AlTiCN (P4/mmm)

This crystal was built from VTiCN (P4/mmm; itself made from TiN by substitution) by replacing V by Al.

GPAW relaxed the cell in LDA, with GPAW's LDA PAW data sets, plane waves to 850 eV, Gaussian smearing of 0.1 eV. A copy was also relaxed with the machine-learned potential PET-OMat-S.

Computing times, on virtual CPUs of a shared server
Method | k-points | One run
LDA (GPAW) | 13×13×9 | 2.5 min on 2 CPUs
LAK (VASP) | 13×13×9 | not given
PET-OMat-S | n/a | under 1 s on 1 CPU
One run is the wall time to compute the 4-atom cell from scratch, at fixed geometry with those k-points, plus any analysis of its bands, orbitals and charges, which differs between methods.

The density of states is a broadened average over interpolated bands, and can be 20% or more from the value at the Fermi level itself. The formation energy's elemental references include diamond-cubic C.

The crystal is tetragonal (P4/mmm). Its primitive cell in extended XYZ format, in Å:
4
Lattice="0 2.0796 -2.0796 0 2.0796 2.0796 4.2003 0 0" pbc="T T T"
C 2.1 0 0
N 0 2.08 0
Ti 2.1 2.08 0
Al 0 0 0

Method | Formation energy (eV/atom) | Volume per atom (Å³) | Bulk modulus (GPa) | Density of states at E_F (states/eV per atom)
LDA | −1.068 | 9.08 | n/a | 0.06
PET-OMat-S | −0.871 | 9.60 | 244 | n/a

It has no band gap in LDA, and the states at the Fermi level are mainly Ti d.

At 0 K, PET-OMat-S finds no imaginary vibration in a supercell of 32 atoms.